Computed properties of RuZrVN2 (R3m)

This crystal was modelled from HfZrNbN2 (R3m; itself made from Hf3N2 by substitution) by replacing Hf by Ru, then replacing Nb by V.

Method
VASP relaxed the cell in r2SCAN, with PBE PAW potentials (N, V_sv, Zr_sv, Ru_pv), a 520 eV cutoff, Gaussian smearing of 0.1 eV. A copy was also relaxed with PBEsol (VASP) and the machine-learned potential PET-OMat-S.

Computing times, on virtual CPUs of a shared AMD EPYC server
Method | k-points | One run
r2SCAN (VASP) | 13×13×13 | not given
r2SCAN (GPAW) | 13×13×13 | 1.7 h on 8 CPUs
PBEsol (VASP) | 13×13×13 | not given
RPA@PBEsol (VASP) | n/a | not given
PET-OMat-S | n/a | under 1 s on 1 CPU
PBEsol+DMFT (w2dynamics) | 14×14×14 | not given
One run is the wall time to compute the 5-atom cell from scratch, at fixed geometry with those k-points, plus any analysis of its bands, orbitals and charges, which differs between methods. The RPA's time for a cell covers about twenty starts of its program, on the primitive cell and several k-meshes, which count as one run. DMFT's k-points and times are for primitive cells, which can have fewer atoms, and one run covers its bands and all the iterations of its loop.

r2SCAN tends to overstate a metal's moments. The density of states is a broadened average over interpolated bands, and can be 20% or more from the value at the Fermi level itself. The spins were started parallel, and another order may lie lower.

Properties
Property | Method and value
Formation energy (eV/atom) | r2SCAN gives −0.880, PBEsol gives −0.866, PET-OMat-S gives −0.774
Spin moment per atom (μB) | r2SCAN gives 0.43, PBEsol gives 0.03
Volume per atom (Å³) | r2SCAN gives 12.00, PBEsol gives 11.34, PET-OMat-S gives 11.83
Bulk modulus (GPa) | PET-OMat-S gives 202
Density of states at E_F (states/eV per atom) | r2SCAN gives 0.50, PBEsol gives 0.80

It has no band gap in r2SCAN, and the states at the Fermi level are mainly V d and Ru d. Dynamical mean-field theory (PBEsol+DMFT in w2dynamics; U = 4.8 eV and J = 0.62 eV on Ru d; U = 5.8 eV and J = 0.64 eV on V d; a static U of 6 eV on N p) describes the paramagnet at 600 K. Such results depend on U and J, and some true Mott insulators stay metals. The paramagnet is a metal whose quasiparticles are damped, so its mass enhancement is rough. It has a mass enhancement of 2.5 and unscreened d moments of up to 1.4 μB.

Stability
At 0 K, PET-OMat-S finds no imaginary vibration in a supercell of 80 atoms. The RPA's numerical error is about 5 meV per atom in a crystal with a clear gap and 15 in one without, or at times three times that, so it doesn't resolve smaller differences. In RPA@PBEsol (VASP), at the r2SCAN geometry and so with some strain energy, this crystal's formation energy from the elements is −0.700 eV/atom.

Structure
Trigonal, R3m (No. 160, hexagonal axes), with a = 3.150 Å, c = 20.943 Å
N 3a (0, 0, 0.5989), 3a (0, 0, 0.3968)
Zr 3a (0, 0, 0.9985)
V 3a (0, 0, 0.7800)
Ru 3a (0, 0, 0.2258)